Relaxed structures: ZrTiSiGe

Hydrostatic pressure was applied to ZrTiSiGe. The atoms and the lattice relaxed at each pressure.

ZrTiSiGe (Pm), at 3 GPa, relaxed in LDA (Quantum ESPRESSO):
{"group": "Pm", "cell": {"a": 5.121, "b": 3.685, "c": 6.701, "beta": 90.99}, "sites": [["Ge", "1a", 0.5415, 0, 0.2863], ["Ge", "1b", 0.0578, 0.5, 0.6967], ["Si", "1a", 0.3429, 0, 0.8042], ["Si", "1b", 0.8594, 0.5, 0.2135], ["Ti", "1a", 0.0704, 0, 0.4236], ["Ti", "1b", 0.3252, 0.5, 0.0706], ["Zr", "1a", 0.8295, 0, 0.9307], ["Zr", "1b", 0.5673, 0.5, 0.5745]]}

ZrTiSiGe (Pm), at 6 GPa, relaxed in LDA (Quantum ESPRESSO):
{"group": "Pm", "cell": {"a": 5.093, "b": 3.664, "c": 6.658, "beta": 91.02}, "sites": [["Ge", "1a", 0.5415, 0, 0.2861], ["Ge", "1b", 0.0581, 0.5, 0.6967], ["Si", "1a", 0.3427, 0, 0.8042], ["Si", "1b", 0.8592, 0.5, 0.2136], ["Ti", "1a", 0.0706, 0, 0.4234], ["Ti", "1b", 0.3249, 0.5, 0.0708], ["Zr", "1a", 0.8294, 0, 0.9305], ["Zr", "1b", 0.5675, 0.5, 0.5746]]}

ZrTiSiGe (Pm), at 9 GPa, relaxed in LDA (Quantum ESPRESSO):
{"group": "Pm", "cell": {"a": 5.068, "b": 3.645, "c": 6.616, "beta": 91.07}, "sites": [["Ge", "1a", 0.5418, 0, 0.286], ["Ge", "1b", 0.0583, 0.5, 0.6966], ["Si", "1a", 0.3426, 0, 0.8043], ["Si", "1b", 0.8589, 0.5, 0.2138], ["Ti", "1a", 0.071, 0, 0.4233], ["Ti", "1b", 0.3245, 0.5, 0.0711], ["Zr", "1a", 0.8295, 0, 0.9303], ["Zr", "1b", 0.5675, 0.5, 0.5747]]}

ZrTiSiGe (Pm), at 12 GPa, relaxed in LDA (Quantum ESPRESSO):
{"group": "Pm", "cell": {"a": 5.045, "b": 3.627, "c": 6.577, "beta": 91.14}, "sites": [["Ge", "1a", 0.5422, 0, 0.2859], ["Ge", "1b", 0.0582, 0.5, 0.6965], ["Si", "1a", 0.3424, 0, 0.8044], ["Si", "1b", 0.8587, 0.5, 0.2139], ["Ti", "1a", 0.0715, 0, 0.4232], ["Ti", "1b", 0.3242, 0.5, 0.0713], ["Zr", "1a", 0.8295, 0, 0.9301], ["Zr", "1b", 0.5672, 0.5, 0.5748]]}
